Relaxed structures: Ag3In3Sn2

Hydrostatic pressure was applied to Ag3In3Sn2. The atoms and the lattice relaxed at each pressure.

Ag3In3Sn2 (Pmm2), unstable to distortion according to a learned potential, relaxed in r2SCAN (VASP):
{"group": "Pmm2", "cell": {"a": 4.506, "b": 6.355, "c": 6.519}, "sites": [["Ag", "1b", 0, 0.5, 0.2494], ["Ag", "2g", 0, 0.2787, 0.8388], ["In", "1c", 0.5, 0, 0.7387], ["In", "2h", 0.5, 0.2432, 0.151], ["Sn", "1a", 0, 0, 0.4181], ["Sn", "1d", 0.5, 0.5, 0.6142]]}

Ag3In3Sn2 (Pmm2), unstable to distortion according to a learned potential, relaxed in PBE (VASP):
{"group": "Pmm2", "cell": {"a": 4.591, "b": 6.364, "c": 6.577}, "sites": [["Ag", "1b", 0, 0.5, 0.2597], ["Ag", "2g", 0, 0.2752, 0.8423], ["In", "1c", 0.5, 0, 0.7314], ["In", "2h", 0.5, 0.2454, 0.1477], ["Sn", "1a", 0, 0, 0.4145], ["Sn", "1d", 0.5, 0.5, 0.6145]]}

Ag3In3Sn2 (Pmm2), unstable to distortion according to a learned potential, relaxed in LDA (SIESTA):
{"group": "Pmm2", "cell": {"a": 4.418, "b": 6.024, "c": 6.529}, "sites": [["Ag", "1b", 0, 0.5, 0.2633], ["Ag", "2g", 0, 0.2699, 0.8543], ["In", "1c", 0.5, 0, 0.7288], ["In", "2h", 0.5, 0.2457, 0.1402], ["Sn", "1a", 0, 0, 0.4118], ["Sn", "1d", 0.5, 0.5, 0.6071]]}

Ag3In3Sn2 (Pmm2), at 1 GPa, relaxed in r2SCAN (VASP):
{"group": "Pmm2", "cell": {"a": 4.492, "b": 6.268, "c": 6.507}, "sites": [["Ag", "1b", 0, 0.5, 0.2584], ["Ag", "2g", 0, 0.2761, 0.8419], ["In", "1c", 0.5, 0, 0.7336], ["In", "2h", 0.5, 0.2443, 0.148], ["Sn", "1a", 0, 0, 0.413], ["Sn", "1d", 0.5, 0.5, 0.6153]]}

Ag3In3Sn2 (Pmm2), at 1 GPa, relaxed in PBE (VASP):
{"group": "Pmm2", "cell": {"a": 4.574, "b": 6.301, "c": 6.533}, "sites": [["Ag", "1b", 0, 0.5, 0.2662], ["Ag", "2g", 0, 0.2734, 0.8439], ["In", "1c", 0.5, 0, 0.7281], ["In", "2h", 0.5, 0.2459, 0.1463], ["Sn", "1a", 0, 0, 0.4109], ["Sn", "1d", 0.5, 0.5, 0.6144]]}

Ag3In3Sn2 (Pmm2), at 1 GPa, relaxed in LDA (SIESTA):
{"group": "Pmm2", "cell": {"a": 4.412, "b": 6.018, "c": 6.455}, "sites": [["Ag", "1b", 0, 0.5, 0.2649], ["Ag", "2g", 0, 0.2702, 0.8529], ["In", "1c", 0.5, 0, 0.7285], ["In", "2h", 0.5, 0.2459, 0.141], ["Sn", "1a", 0, 0, 0.4107], ["Sn", "1d", 0.5, 0.5, 0.6079]]}

Ag3In3Sn2 (Pmm2), at 2 GPa, relaxed in r2SCAN (VASP):
{"group": "Pmm2", "cell": {"a": 4.477, "b": 6.202, "c": 6.49}, "sites": [["Ag", "1b", 0, 0.5, 0.2658], ["Ag", "2g", 0, 0.2742, 0.8441], ["In", "1c", 0.5, 0, 0.7298], ["In", "2h", 0.5, 0.2452, 0.1459], ["Sn", "1a", 0, 0, 0.4092], ["Sn", "1d", 0.5, 0.5, 0.6152]]}

Ag3In3Sn2 (Pmm2), at 2 GPa, relaxed in PBE (VASP):
{"group": "Pmm2", "cell": {"a": 4.56, "b": 6.245, "c": 6.493}, "sites": [["Ag", "1b", 0, 0.5, 0.2716], ["Ag", "2g", 0, 0.2718, 0.8452], ["In", "1c", 0.5, 0, 0.7252], ["In", "2h", 0.5, 0.2464, 0.1453], ["Sn", "1a", 0, 0, 0.4078], ["Sn", "1d", 0.5, 0.5, 0.6144]]}

Ag3In3Sn2 (Pmm2), at 2 GPa, relaxed in LDA (SIESTA):
{"group": "Pmm2", "cell": {"a": 4.398, "b": 5.967, "c": 6.448}, "sites": [["Ag", "1b", 0, 0.5, 0.2687], ["Ag", "2g", 0, 0.2691, 0.8539], ["In", "1c", 0.5, 0, 0.7266], ["In", "2h", 0.5, 0.2461, 0.1401], ["Sn", "1a", 0, 0, 0.4095], ["Sn", "1d", 0.5, 0.5, 0.6071]]}

Ag3In3Sn2 (Pmm2), at 4 GPa, relaxed in r2SCAN (VASP):
{"group": "Pmm2", "cell": {"a": 4.442, "b": 6.065, "c": 6.498}, "sites": [["Ag", "1b", 0, 0.5, 0.2781], ["Ag", "2g", 0, 0.2703, 0.8484], ["In", "1c", 0.5, 0, 0.7233], ["In", "2h", 0.5, 0.2463, 0.1421], ["Sn", "1a", 0, 0, 0.4048], ["Sn", "1d", 0.5, 0.5, 0.6129]]}

Ag3In3Sn2 (Pmm2), at 4 GPa, relaxed in LDA (SIESTA):
{"group": "Pmm2", "cell": {"a": 4.387, "b": 5.924, "c": 6.362}, "sites": [["Ag", "1b", 0, 0.5, 0.2727], ["Ag", "2g", 0, 0.2682, 0.8532], ["In", "1c", 0.5, 0, 0.7247], ["In", "2h", 0.5, 0.2464, 0.1404], ["Sn", "1a", 0, 0, 0.4072], ["Sn", "1d", 0.5, 0.5, 0.6082]]}
